Cubic Ba3WS6 from first principles

Ba3WS6 was derived from Ba3WO6 (Fm-3m) by replacing O by S.

How was it computed?
The geometry is from PBE (Quantum ESPRESSO, 50 Ry cutoff) under symmetry constraints. Single-point runs followed with the hybrid HSE06@PBE (GPAW). Values from the machine-learned potential PET-MAD-S 1.6 follow a separate relaxation.

Computing times, on virtual CPUs of a shared server
Method | k-points | One run
PBE (Quantum ESPRESSO) | 6×6×6 | 2.7 min on 8 CPUs
HSE06@PBE (GPAW) | 3×3×3 | not given
PET-MAD-S 1.6 | n/a | 1.3 s on 1 CPU
One run is the wall time to compute the 10-atom cell from scratch, at fixed geometry with those k-points, plus any analysis of its bands, orbitals and charges, which differs between methods.

A machine-learned potential finds that this structure, once disturbed, distorts and gains at least 107 meV per atom. Spin-orbit coupling is left out of the properties listed below, though the crystal holds W. The formation energy's elemental references include the S8 molecule.

What does the calculation predict?
Property | Method and value
Band gap (eV) | PBE gives 0.11, HSE06@PBE gives 0.97
Formation energy (eV/atom) | PBE gives −1.246
Volume per atom (Å³) | PBE gives 29.45, PET-MAD-S 1.6 gives 28.94

What is known of its stability?
At 0 K, PET-MAD-S 1.6 finds it unstable, with imaginary vibration at the zone centre (down to 113i cm⁻¹).

Where are the atoms?
The crystal is cubic (Fm-3m). Its primitive cell in POSCAR format:
Ba3WS6
1.0
0 5.2808 5.2808
5.2808 0 5.2808
5.2808 5.2808 0
S Ba W
6 3 1
Direct
0.7752 0.2248 0.7752
0.2248 0.7752 0.7752
0.7752 0.2248 0.2248
0.2248 0.2248 0.7752
0.2248 0.7752 0.2248
0.7752 0.7752 0.2248
0.75 0.75 0.75
0.5 0.5 0.5
0.25 0.25 0.25
0 0 0

W has 6 S at 2.37 Å.